Relaxed structures: Ge2S2SeTe

Biaxial strain was applied to Ge2S2SeTe in the (100) plane. Positive strain is tensile. Indices refer to the conventional cell of the ordered crystal (Pm). The atoms and the rest of the lattice relaxed, so that the only stress is the imposed one.

Ge2S2SeTe (Pm), relaxed in rev-vdW-DF2 (VASP):
{"group": "Pm", "cell": {"a": 6.225, "b": 3.439, "c": 6.41, "beta": 90.44}, "sites": [["Ge", "1a", 0.9972, 0, 0.6695], ["Ge", "1b", 0.9624, 0.5, 0.1839], ["S", "1a", 0.7507, 0, 0.34], ["S", "1b", 0.7697, 0.5, 0.8212], ["Se", "1b", 0.2331, 0.5, 0.4888], ["Te", "1a", 0.287, 0, 0.9965]]}

Ge2S2SeTe (Pm), +0.5% biaxial strain in the (100) plane, relaxed in r2SCAN+D3(BJ) (VASP):
{"group": "Pm", "cell": {"a": 6.278, "b": 3.427, "c": 6.418, "beta": 90.03}, "sites": [["Ge", "1a", 0.9955, 0, 0.671], ["Ge", "1b", 0.9669, 0.5, 0.187], ["S", "1a", 0.7586, 0, 0.337], ["S", "1b", 0.7764, 0.5, 0.8209], ["Se", "1b", 0.2245, 0.5, 0.4906], ["Te", "1a", 0.2781, 0, 0.9935]]}

Ge2S2SeTe (Pm), +0.5% biaxial strain in the (100) plane, relaxed in rev-vdW-DF2 (VASP):
{"group": "Pm", "cell": {"a": 6.205, "b": 3.456, "c": 6.443, "beta": 90.35}, "sites": [["Ge", "1a", 0.9975, 0, 0.67], ["Ge", "1b", 0.9625, 0.5, 0.1851], ["S", "1a", 0.7504, 0, 0.3397], ["S", "1b", 0.7697, 0.5, 0.8204], ["Se", "1b", 0.2331, 0.5, 0.4887], ["Te", "1a", 0.2869, 0, 0.996]]}

Ge2S2SeTe (Pm), +1% biaxial strain in the (100) plane, relaxed in r2SCAN+D3(BJ) (VASP):
{"group": "Pm", "cell": {"a": 6.258, "b": 3.444, "c": 6.45, "beta": 90.0}, "sites": [["Ge", "1a", 0.9954, 0, 0.6715], ["Ge", "1b", 0.9674, 0.5, 0.1884], ["S", "1a", 0.7584, 0, 0.3365], ["S", "1b", 0.7761, 0.5, 0.8193], ["Se", "1b", 0.2247, 0.5, 0.491], ["Te", "1a", 0.2781, 0, 0.9932]]}

Ge2S2SeTe (Pm), +1% biaxial strain in the (100) plane, relaxed in rev-vdW-DF2 (VASP):
{"group": "Pm", "cell": {"a": 6.184, "b": 3.473, "c": 6.475, "beta": 90.29}, "sites": [["Ge", "1a", 0.9976, 0, 0.6704], ["Ge", "1b", 0.9627, 0.5, 0.1862], ["S", "1a", 0.75, 0, 0.3394], ["S", "1b", 0.7696, 0.5, 0.8195], ["Se", "1b", 0.2332, 0.5, 0.4888], ["Te", "1a", 0.2869, 0, 0.9957]]}

Ge2S2SeTe (Pm), +1.5% biaxial strain in the (100) plane, relaxed in r2SCAN+D3(BJ) (VASP):
{"group": "Pm", "cell": {"a": 6.233, "b": 3.461, "c": 6.477, "beta": 90.02}, "sites": [["Ge", "1a", 0.9956, 0, 0.6721], ["Ge", "1b", 0.9674, 0.5, 0.1896], ["S", "1a", 0.758, 0, 0.3362], ["S", "1b", 0.7755, 0.5, 0.8174], ["Se", "1b", 0.2251, 0.5, 0.4914], ["Te", "1a", 0.2783, 0, 0.9933]]}

Ge2S2SeTe (Pm), +1.5% biaxial strain in the (100) plane, relaxed in rev-vdW-DF2 (VASP):
{"group": "Pm", "cell": {"a": 6.17, "b": 3.491, "c": 6.502, "beta": 90.26}, "sites": [["Ge", "1a", 0.9973, 0, 0.6705], ["Ge", "1b", 0.9632, 0.5, 0.1872], ["S", "1a", 0.7502, 0, 0.3394], ["S", "1b", 0.7695, 0.5, 0.8187], ["Se", "1b", 0.2332, 0.5, 0.4891], ["Te", "1a", 0.2867, 0, 0.9952]]}

Ge2S2SeTe (Pm), +1.5% biaxial strain in the (100) plane, other dimensions held, relaxed in r2SCAN+D3(BJ) (VASP):
{"group": "Pm", "cell": {"a": 6.297, "b": 3.461, "c": 6.482, "beta": 90.08}, "sites": [["Ge", "1a", 0.9957, 0, 0.6727], ["Ge", "1b", 0.9677, 0.5, 0.1895], ["S", "1a", 0.76, 0, 0.3348], ["S", "1b", 0.7777, 0.5, 0.8177], ["Se", "1b", 0.2226, 0.5, 0.4917], ["Te", "1a", 0.2763, 0, 0.9935]]}

Ge2S2SeTe (Pm), +1.5% biaxial strain in the (100) plane, other dimensions held, relaxed in rev-vdW-DF2 (VASP):
{"group": "Pm", "cell": {"a": 6.224, "b": 3.491, "c": 6.507, "beta": 90.44}, "sites": [["Ge", "1a", 0.9974, 0, 0.6711], ["Ge", "1b", 0.9634, 0.5, 0.1872], ["S", "1a", 0.7521, 0, 0.3378], ["S", "1b", 0.7714, 0.5, 0.8181], ["Se", "1b", 0.2309, 0.5, 0.4898], ["Te", "1a", 0.2848, 0, 0.996]]}
